Relaxed structures: GeSb4Te4

One point defect at a time was put into GeSb4Te4: Sb-on-Ge antisite; Sb vacancy (3-fold site); Te vacancy (6-fold site). The perfect cell has 36 atoms. Its lattice was held, and the atoms relaxed.

A neutral Sb-on-Ge antisite in GeSb4Te4 (P-3m1), 36-atom cell, spin-polarized, relaxed in PBE (VASP):
{"group": "P-3m1", "cell": {"a": 8.664, "c": 17.636}, "sites": [["Ge", "3e", 0, 0.5, 0], ["Sb", "1a", 0, 0, 0], ["Sb", "2d", "1/3", "2/3", 0.2154], ["Sb", "2d", "1/3", "2/3", 0.544], ["Sb", "6i", 0.1663, 0.3327, 0.4558], ["Sb", "6i", 0.1673, 0.3347, 0.7888], ["Te", "2c", 0, 0, 0.3074], ["Te", "2d", "1/3", "2/3", 0.9037], ["Te", "6i", 0.0038, 0.5019, 0.6914], ["Te", "6i", 0.1709, 0.3419, 0.0981]]}

A neutral Sb vacancy (3-fold site) in GeSb4Te4 (P-3m1), 36-atom cell, spin-polarized, relaxed in PBE (VASP):
{"group": "P3m1", "cell": {"a": 8.664, "c": 17.636}, "sites": [["Ge", "1c", "2/3", "1/3", 0.0008], ["Ge", "3d", 0.1689, 0.3377, 0.0021], ["Sb", "1a", 0, 0, 0.2095], ["Sb", "1b", "1/3", "2/3", 0.4528], ["Sb", "1b", "1/3", "2/3", 0.7893], ["Sb", "3d", 0.3214, 0.1607, 0.4513], ["Sb", "3d", 0.3313, 0.1656, 0.7896], ["Sb", "3d", 0.5039, 0.0078, 0.2153], ["Sb", "3d", 0.5046, 0.0091, 0.5344], ["Te", "1a", 0, 0, 0.9042], ["Te", "1b", "1/3", "2/3", 0.099], ["Te", "1c", "2/3", "1/3", 0.3248], ["Te", "1c", "2/3", "1/3", 0.6918], ["Te", "3d", 0.0011, 0.5006, 0.9046], ["Te", "3d", 0.1662, 0.3323, 0.6925], ["Te", "3d", 0.1664, 0.3329, 0.308], ["Te", "3d", 0.3349, 0.1675, 0.0967]]}

A neutral Te vacancy (6-fold site) in GeSb4Te4 (P-3m1), 36-atom cell, relaxed in PBE (VASP):
{"group": "P3m1", "cell": {"a": 8.664, "c": 17.636}, "sites": [["Ge", "1c", "2/3", "1/3", 0.0076], ["Ge", "3d", 0.1736, 0.3473, 0.9955], ["Sb", "1a", 0, 0, 0.2138], ["Sb", "1a", 0, 0, 0.5456], ["Sb", "1b", "1/3", "2/3", 0.461], ["Sb", "1b", "1/3", "2/3", 0.7956], ["Sb", "3d", 0.3078, 0.1539, 0.7877], ["Sb", "3d", 0.3332, 0.1666, 0.4579], ["Sb", "3d", 0.5017, 0.0035, 0.5475], ["Sb", "3d", 0.5026, 0.0053, 0.2086], ["Te", "1b", "1/3", "2/3", 0.0867], ["Te", "1c", "2/3", "1/3", 0.3065], ["Te", "1c", "2/3", "1/3", 0.7005], ["Te", "3d", 0.0012, 0.5006, 0.9025], ["Te", "3d", 0.1677, 0.3355, 0.3065], ["Te", "3d", 0.1681, 0.3361, 0.6909], ["Te", "3d", 0.3344, 0.1672, 0.0959]]}
